Hg2Bi (Fd-3m)

This crystal was built from Au2Bi (Fd-3m) by replacing Au by Hg.

We optimised the atoms and lattice with plane-wave PBE in VASP, keeping the symmetry. For comparison we relaxed it with the machine-learned potential PET-OMat-S.

Computing times, on virtual CPUs of a shared server
Method | k-points | One run
PBE (VASP) | 7×7×7 | 1.9 min on 1 CPU
TPSS (VASP) | 7×7×7 | 2.4 min on 2 CPUs
PET-OMat-S | n/a | under 1 s on 1 CPU
One run is the wall time to compute the 6-atom cell from scratch, at fixed geometry with those k-points, plus any analysis of its bands, orbitals and charges, which differs between methods.

A machine-learned potential finds that this structure, once disturbed, distorts and gains at least 152 meV per atom. The density of states is a broadened average over interpolated bands, and can be 20% or more from the value at the Fermi level itself.

The crystal is cubic (Fd-3m). Its primitive cell in JSON:
{"lattice_angstrom": [[0.0, 4.3438, 4.3438], [4.3438, 0.0, 4.3438], [4.3438, 4.3438, 0.0]], "species": ["Hg", "Hg", "Hg", "Hg", "Bi", "Bi"], "fractional": [[0.625, 0.625, 0.125], [0.625, 0.125, 0.625], [0.625, 0.625, 0.625], [0.125, 0.625, 0.625], [0.0, 0.0, 0.0], [0.25, 0.25, 0.25]]}

Property | PBE | PET-OMat-S
Formation energy (eV/atom) | 0.208 | 0.228
Volume per atom (Å³) | 27.32 | 27.20
Density of states at E_F (states/eV per atom) | 0.52 | n/a
Highest phonon at Γ (cm⁻¹) | 125 | 129

It has no band gap in PBE, and the states at the Fermi level are mainly Bi p and Hg s.

At 0 K, PBE finds it unstable, with imaginary vibration at the zone centre (down to 35i cm⁻¹). In PBE it is unstable against its elements.